Relaxed structures: GeSi2N4

One point defect at a time was put into GeSi2N4: N vacancy; Si vacancy; Si-on-Ge antisite. The perfect cell has 28 atoms. Its lattice was held, and the atoms relaxed.

A neutral N vacancy in GeSi2N4 (I-42d), 28-atom cell, spin-polarized, relaxed in PBE (VASP):
27
Lattice="0 6.5845 0 6.5845 0 0 0 0 -6.6798" pbc="T T T"
N 5.037 3.068 -6.09
N 1.498 3.557 -6.107
Si 4.031 1.67 -5.84
Si 2.523 4.937 -5.846
N 5.109 0.302 -5.569
N 1.505 6.357 -5.607
Ge 6.567 3.212 -4.939
N 2.988 1.776 -4.4
N 3.537 4.81 -4.413
Si 4.955 5.824 -4.177
Si 1.603 0.709 -4.119
N 6.369 4.849 -3.953
Ge 3.294 3.289 -3.351
N 4.815 0.269 -2.769
N 1.828 6.301 -2.705
Si 5.882 1.635 -2.551
Si 0.753 4.93 -2.508
N 4.827 3.04 -2.288
N 1.733 3.474 -2.321
Ge 3.327 0.014 -1.659
N 0.245 1.513 -1.08
N 6.336 5.087 -1.079
Si 1.644 2.532 -0.83
Si 4.944 4.053 -0.836
N 3.05 1.516 -0.602
N 3.545 5.086 -0.599
Ge 0.001 0.005 -0.002

A neutral Si vacancy in GeSi2N4 (I-42d), 28-atom cell, spin-polarized, relaxed in PBE (VASP):
27
Lattice="0 6.5845 0 6.5845 0 0 0 0 -6.6798" pbc="T T T"
N 5.135 3.024 -6.093
Si 4.105 1.619 -5.861
N 1.575 3.521 -5.937
Si 2.539 4.939 -5.842
N 1.566 6.408 -5.651
N 5.137 0.239 -5.555
Ge 0.045 3.32 -4.996
N 3.045 1.822 -4.457
N 3.57 4.806 -4.445
Si 1.646 0.798 -4.175
Si 4.938 5.811 -4.175
N 0.247 1.822 -3.893
N 6.306 4.806 -3.904
Ge 3.247 3.32 -3.354
N 4.74 0.239 -2.795
N 1.727 6.408 -2.698
Si 5.772 1.619 -2.489
Si 0.753 4.939 -2.507
N 1.717 3.521 -2.412
N 4.742 3.024 -2.257
Ge 3.288 0.007 -1.659
N 0.106 1.49 -1.046
N 6.381 5.023 -1.021
Si 4.938 4.026 -0.835
N 3.186 1.49 -0.624
N 3.496 5.023 -0.649
Ge 0.004 0.007 -0.011

A neutral Si-on-Ge antisite in GeSi2N4 (I-42d), 28-atom cell, relaxed in PBE (VASP):
{"group": "P-4", "cell": {"a": 6.584, "c": 6.68}, "sites": [["Ge", "1d", 0.5, 0.5, 0.5], ["Ge", "2g", 0, 0.5, 0.2533], ["N", "4h", 0.0356, 0.7832, 0.8468], ["N", "4h", 0.0372, 0.7284, 0.4143], ["N", "4h", 0.2271, 0.4652, 0.0896], ["N", "4h", 0.2691, 0.4651, 0.6636], ["Si", "1a", 0, 0, 0], ["Si", "4h", 0.1155, 0.2484, 0.6291], ["Si", "4h", 0.2486, 0.6215, 0.8775]]}
